Relaxed structures: YVO3

In YVO3, one Y atom in 8 was replaced by Dy or Pb. All runs used one cell of 40 atoms, in which the atoms and the lattice relaxed.

YVO3 (Pnma), spin-polarized, relaxed in PBEsol:
{"group": "Pnma", "cell": {"a": 5.577, "b": 7.524, "c": 5.202}, "sites": [["O", "4c", 0.0398, 0.75, 0.1105], ["O", "8d", 0.1973, 0.5555, 0.6915], ["V", "4a", 0, 0, 0], ["Y", "4c", 0.0705, 0.25, 0.48]]}

Pb substituting for Y in YVO3 (Pnma), 1 in 8, spin-polarized, relaxed in PBEsol:
40
Lattice="-5.5688 0 -5.2659 5.5365 0 -5.232 -0.0161 -7.5559 -5.249" pbc="T T T"
O -1.268 -7.255 -14.263
Pb 0.222 -5.667 -13.161
O -0.207 -5.667 -10.819
V 5.518 -7.552 -10.475
V -0.028 -3.762 -10.48
Y -2.447 -5.667 -10.387
Y 3.097 -5.667 -10.424
O 0.184 -1.894 -9.918
O -3.825 -7.246 -9.582
O -3.825 -4.088 -9.581
O 1.636 -7.136 -9.465
O 1.636 -4.198 -9.465
O 4.301 -4.079 -8.997
O -1.118 -7.2 -8.864
O -1.118 -4.134 -8.864
O -2.617 -1.899 -8.425
O 2.936 -1.879 -8.408
Y 0.339 -5.667 -7.998
V -2.817 -3.774 -7.871
V 2.753 -3.774 -7.882
V 2.735 -0.004 -7.854
Y -0.41 -1.914 -7.767
O -2.866 -5.667 -7.376
O 2.546 -5.667 -7.283
O 1.079 -3.379 -6.859
O -4.441 -3.294 -6.821
O 1.112 -0.484 -6.805
O 3.894 -3.384 -6.286
O -1.686 -3.326 -6.292
O 3.866 -0.452 -6.275
O -1.658 -0.394 -6.303
O -0.247 -5.667 -5.832
Y 2.396 -1.928 -5.325
Y -3.156 -1.85 -5.342
V -0.019 -3.782 -5.243
V -0.012 -0.016 -5.231
O 0.2 -1.884 -4.669
V 2.769 -0.004 -2.633
Y -0.394 -1.864 -2.518
O 1.095 -0.399 -1.61

Pb substituting for Y in YVO3 (Pnma), 1 in 8, spin-polarized, relaxed in r2SCAN:
40
Lattice="-5.6528 0 -5.3266 5.5807 0 -5.2506 -0.0361 -7.6011 -5.2886" pbc="T T T"
O -1.344 -7.294 -14.377
Pb 0.176 -5.701 -13.264
O -0.283 -5.701 -10.945
V -0.063 -3.776 -10.557
V 5.54 -7.598 -10.538
Y -2.51 -5.701 -10.504
Y 3.081 -5.701 -10.492
O 0.161 -1.888 -9.98
O -3.872 -7.275 -9.646
O -3.872 -4.127 -9.646
O 1.631 -7.18 -9.514
O 1.631 -4.221 -9.514
O 4.309 -4.107 -9.05
O -1.113 -7.236 -8.94
O -1.113 -4.165 -8.94
O -2.657 -1.934 -8.513
O 2.96 -1.866 -8.475
Y 0.34 -5.701 -8.056
V -2.872 -3.797 -7.965
V 2.758 -3.789 -7.929
Y -0.451 -1.929 -7.82
O -2.965 -5.701 -7.415
O 2.547 -5.701 -7.322
O 1.071 -3.391 -6.888
O -4.567 -3.318 -6.879
O 1.05 -0.482 -6.841
O -1.768 -3.364 -6.358
O -1.725 -0.425 -6.373
O 3.891 -3.376 -6.335
O 3.849 -0.437 -6.32
O -0.277 -5.701 -5.871
Y -3.209 -1.875 -5.388
V -0.04 -3.804 -5.287
Y 2.408 -1.925 -5.35
V -0.027 -0.024 -5.268
O 0.197 -1.912 -4.692
V -2.836 -0.004 -2.677
V 2.794 -0.012 -2.64
Y -0.415 -1.871 -2.531
O 1.108 -0.409 -1.599
